Relaxed structures: InAlO3

Films of InAlO3 with (100) faces were cut to different thicknesses. Each has the bulk's composition, and bare surfaces. Indices refer to the conventional cell of the ordered crystal (C2/m). The in-plane lattice was held at the bulk's, and all atoms relaxed.

InAlO3 (C2/m), relaxed in PBEsol (GPAW):
{"group": "C2/m", "cell": {"a": 12.843, "b": 3.175, "c": 5.927, "beta": 101.24}, "sites": [["Al", "4i", 0.0885, 0, 0.7915], ["In", "4i", 0.1526, 0.5, 0.3115], ["O", "4i", 0.02, 0.5, 0.7479], ["O", "4i", 0.1548, 0, 0.0817], ["O", "4i", 0.17, 0, 0.5748]]}

The (100) surface of InAlO3 (C2/m), 6.3 Å film, relaxed in PBEsol (GPAW):
10
Lattice="3.1752 0 0 0 5.9268 0 0 0 17.279" pbc="T T F"
O 1.588 1.347 6.552
O 1.588 4.111 6.552
In 0 2.729 6.86
Al 1.588 5.693 7.382
O 0 5.693 8.266
O 0 2.729 9.013
Al 1.588 2.729 9.897
In 0 5.693 10.419
O 1.588 1.148 10.727
O 1.588 4.311 10.727

The (100) surface of InAlO3 (C2/m), 12.6 Å film, relaxed in PBEsol (GPAW):
20
Lattice="3.1752 0 0 0 5.9268 0 0 0 23.5776" pbc="T T F"
O 1.588 1.305 6.586
O 1.588 4.091 6.552
In 0 2.703 6.832
Al 1.588 5.653 7.433
O 0 5.632 8.326
O 0 2.73 8.971
Al 1.588 2.664 9.831
In 0 5.666 10.516
O 1.588 1.101 10.639
O 1.588 4.184 10.789
O 0 5.486 12.788
O 0 2.642 12.938
In 1.588 4.004 13.062
Al 0 1.079 13.746
O 1.588 1.013 14.607
O 1.588 4.038 15.252
Al 0 4.017 16.144
In 1.588 1.04 16.746
O 0 2.438 16.992
O 0 5.579 17.025

The (100) surface of InAlO3 (C2/m), 18.9 Å film, relaxed in PBEsol (GPAW):
30
Lattice="3.1752 0 0 0 5.9268 0 0 0 29.8762" pbc="T T F"
O 1.588 1.299 6.587
O 1.588 4.087 6.552
In 0 2.698 6.825
Al 1.588 5.648 7.439
O 0 5.625 8.332
O 0 2.725 8.963
Al 1.588 2.656 9.819
In 0 5.665 10.528
O 1.588 1.097 10.631
O 1.588 4.17 10.787
O 0 5.466 12.792
O 0 2.596 12.975
In 1.588 3.967 13.036
Al 0 1.036 13.801
O 1.588 0.953 14.669
O 1.588 4.038 15.208
Al 0 3.954 16.076
In 1.588 1.023 16.84
O 0 2.395 16.901
O 0 5.452 17.084
O 1.588 0.821 19.089
O 1.588 3.894 19.245
In 0 5.252 19.348
Al 1.588 2.335 20.057
O 0 2.266 20.914
O 0 5.292 21.544
Al 1.588 5.27 22.437
In 0 2.293 23.051
O 1.588 0.904 23.324
O 1.588 3.692 23.289
